Relaxed structures: FeCoB2

Films of FeCoB2 with (100) faces were cut to different thicknesses. Each has the bulk's composition, and bare surfaces. Indices refer to the conventional cell of the ordered crystal (Pmn21). The in-plane lattice was held at the bulk's, and all atoms relaxed.

FeCoB2 (Pmn21), spin-polarized, relaxed in PBE (GPAW):
{"group": "Pmn2_1", "cell": {"a": 2.993, "b": 5.342, "c": 3.965}, "sites": [["B", "2a", 0, 0.2097, 0.6206], ["B", "2a", 0, 0.7233, 0.88], ["Co", "2a", 0, 0.0758, 0.1233], ["Fe", "2a", 0, 0.5688, 0.376]]}

The (100) surface of FeCoB2 (Pmn21), 4.5 Å film, spin-polarized, relaxed in PBE (GPAW):
12
Lattice="5.3415 0 0 0 3.9653 0 0 0 15.991" pbc="T T F"
B 1.078 2.42 6.53
B 3.86 3.54 6.544
Co 0.401 0.42 6.557
Fe 3.035 1.555 6.566
B 4.287 0.546 7.996
B 1.475 1.433 7.996
Co 4.952 2.486 7.996
Fe 2.333 3.456 7.996
Co 0.401 0.42 9.434
Fe 3.035 1.555 9.425
B 3.86 3.54 9.447
B 1.078 2.42 9.461

The (100) surface of FeCoB2 (Pmn21), 6.0 Å film, spin-polarized, relaxed in PBE (GPAW):
16
Lattice="5.3415 0 0 0 3.9653 0 0 0 17.4865" pbc="T T F"
B 1.067 2.444 6.537
B 3.861 3.519 6.543
Co 0.397 0.435 6.569
Fe 3.057 1.547 6.557
B 4.238 0.503 7.994
B 1.486 1.48 7.977
Co 4.935 2.479 7.983
Fe 2.317 3.455 7.964
Co 0.406 0.496 9.504
Fe 3.025 1.472 9.522
B 1.103 2.486 9.492
B 3.855 3.462 9.509
B 4.275 0.461 10.95
B 1.481 1.536 10.943
Co 4.945 2.418 10.917
Fe 2.284 3.529 10.93

The (100) surface of FeCoB2 (Pmn21), 7.5 Å film, spin-polarized, relaxed in PBE (GPAW):
20
Lattice="5.3415 0 0 0 3.9653 0 0 0 18.982" pbc="T T F"
B 1.05 2.437 6.538
B 3.884 3.52 6.541
Co 0.385 0.436 6.574
Fe 3.061 1.549 6.553
Fe 2.324 3.455 7.913
B 4.239 0.515 8.004
B 1.487 1.472 7.98
Co 4.943 2.482 8.006
Co 0.415 0.476 9.491
Fe 3.017 1.488 9.491
B 1.153 2.449 9.491
B 3.829 3.508 9.491
B 4.239 0.515 10.978
B 1.487 1.472 11.002
Co 4.943 2.482 10.976
Fe 2.324 3.455 11.069
Co 0.385 0.436 12.408
Fe 3.061 1.549 12.429
B 1.05 2.437 12.444
B 3.884 3.52 12.441

The (100) surface of FeCoB2 (Pmn21), 9.0 Å film, spin-polarized, relaxed in PBE (GPAW):
24
Lattice="5.3415 0 0 0 3.9653 0 0 0 20.4775" pbc="T T F"
B 1.054 2.433 6.529
B 3.894 3.522 6.538
Co 0.387 0.436 6.559
Fe 3.06 1.552 6.562
Fe 2.32 3.46 7.898
B 4.256 0.511 8.005
B 1.473 1.472 7.981
Co 4.952 2.483 8.002
Fe 3.023 1.485 9.447
Co 0.415 0.48 9.506
B 1.155 2.459 9.498
B 3.829 3.497 9.489
B 4.187 0.477 10.979
B 1.512 1.515 10.988
Co 4.926 2.463 10.972
Fe 2.319 3.468 11.03
Co 0.39 0.501 12.476
B 1.086 2.494 12.473
B 3.869 3.455 12.496
Fe 3.021 1.477 12.579
B 4.287 0.45 13.949
B 1.448 1.539 13.939
Co 4.955 2.418 13.919
Fe 2.282 3.535 13.916
